Relaxed structures: Cs2SnF6

The amount of K in Cs2SnF6 was varied, by putting it in place of one Cs atom in cells of 36 and 18 atoms. In each cell the atoms and the lattice relaxed.

Cs2SnF6 (Fm-3m), relaxed in PBEsol (our DFT code):
{"group": "Fm-3m", "cell": {"a": 9.146}, "sites": [["Cs", "8c", 0.25, 0.25, 0.25], ["F", "24e", 0, 0, 0.2168], ["Sn", "4a", 0, 0, 0]]}

Cs2SnF6 (Fm-3m), relaxed in vdW-DF3-opt1 (Quantum ESPRESSO):
{"group": "Fm-3m", "cell": {"a": 8.998}, "sites": [["Cs", "8c", 0.25, 0.25, 0.25], ["F", "24e", 0, 0, 0.2203], ["Sn", "4a", 0, 0, 0]]}

Cs2SnF6 (Fm-3m), relaxed in HSE06 (our DFT code):
{"group": "Fm-3m", "cell": {"a": 9.34}, "sites": [["Cs", "8c", 0.25, 0.25, 0.25], ["F", "24e", 0, 0, 0.211], ["Sn", "4a", 0, 0, 0]]}

K substituting for Cs in Cs2SnF6 (Fm-3m), 12.5% K, relaxed in PBEsol (our DFT code):
{"group": "P-43m", "cell": {"a": 9.082}, "sites": [["Cs", "1a", 0, 0, 0], ["Cs", "3c", 0, 0.5, 0.5], ["Cs", "3d", 0, 0, 0.5], ["F", "12i", 0.0357, 0.2531, 0.7469], ["F", "12i", 0.2551, 0.2551, 0.5277], ["K", "1b", 0.5, 0.5, 0.5], ["Sn", "4e", 0.2543, 0.2543, 0.7457]]}

K substituting for Cs in Cs2SnF6 (Fm-3m), 12.5% K, relaxed in vdW-DF3-opt1 (Quantum ESPRESSO):
{"group": "P-43m", "cell": {"a": 8.931}, "sites": [["Cs", "1a", 0, 0, 0], ["Cs", "3c", 0, 0.5, 0.5], ["Cs", "3d", 0, 0, 0.5], ["F", "12i", 0.0327, 0.2533, 0.7467], ["F", "12i", 0.2561, 0.2561, 0.5235], ["K", "1b", 0.5, 0.5, 0.5], ["Sn", "4e", 0.2549, 0.2549, 0.7451]]}

K substituting for Cs in Cs2SnF6 (Fm-3m), 12.5% K, relaxed in r2SCAN (our DFT code):
{"group": "P-43m", "cell": {"a": 9.094}, "sites": [["Cs", "1a", 0, 0, 0], ["Cs", "3c", 0, 0.5, 0.5], ["Cs", "3d", 0, 0, 0.5], ["F", "12i", 0.0378, 0.2538, 0.7462], ["F", "12i", 0.2561, 0.2561, 0.5281], ["K", "1b", 0.5, 0.5, 0.5], ["Sn", "4e", 0.2551, 0.2551, 0.7449]]}

K substituting for Cs in Cs2SnF6 (Fm-3m), 12.5% K, relaxed in HSE06 (our DFT code):
{"group": "P-43m", "cell": {"a": 9.269}, "sites": [["Cs", "1a", 0, 0, 0], ["Cs", "3c", 0, 0.5, 0.5], ["Cs", "3d", 0, 0, 0.5], ["F", "12i", 0.0419, 0.2537, 0.7463], ["F", "12i", 0.2554, 0.2554, 0.533], ["K", "1b", 0.5, 0.5, 0.5], ["Sn", "4e", 0.2547, 0.2547, 0.7453]]}

K substituting for Cs in Cs2SnF6 (Fm-3m), 25% K, relaxed in PBEsol (our DFT code):
18
Lattice="-4.5968 -0.0354 4.6923 -4.6772 -0.1128 -4.7727 -0.1475 -9.4921 -0.077" pbc="T T T"
F -4.971 -0.478 -2.91
Cs -2.657 -2.568 -2.544
Cs -6.822 -7.318 -2.253
F -4.114 -5.183 -1.869
F -6.581 -4.653 -0.599
F -0.806 -1.642 -0.518
F -1.973 -8.5 -0.173
F -7.51 -0.832 -0.176
Sn -0.19 -9.359 -0.121
F -4.459 -2.958 -0.116
Sn -4.711 -4.926 0.011
F -5.058 -6.867 0.166
F -8.624 -7.804 0.388
F -2.834 -5.074 0.616
F -5.301 -4.77 1.905
K -6.804 -7.095 2.244
Cs -2.525 -2.399 2.171
F -4.607 -8.9 2.662

K substituting for Cs in Cs2SnF6 (Fm-3m), 25% K, relaxed in HSE06 (our DFT code):
18
Lattice="-4.765 -0.0274 4.8692 -4.826 -0.1308 -4.931 -0.1597 -9.6697 -0.104" pbc="T T T"
F -5.24 -0.617 -3.152
Cs -2.826 -2.62 -2.601
Cs -6.945 -7.493 -2.337
F -4.108 -5.347 -1.779
F -6.655 -4.744 -0.786
F -0.904 -1.49 -0.735
F -1.905 -8.532 -0.202
F -7.907 -0.964 -0.162
F -4.551 -3.091 -0.125
Sn -4.876 -5.035 0.017
F -5.289 -6.951 0.182
F -8.861 -8.111 0.547
F -3.089 -5.207 0.819
F -5.645 -4.814 1.829
K -6.984 -7.219 2.316
Cs -2.717 -2.436 2.258
F -4.665 -8.906 2.869
Sn -4.965 -9.546 4.708
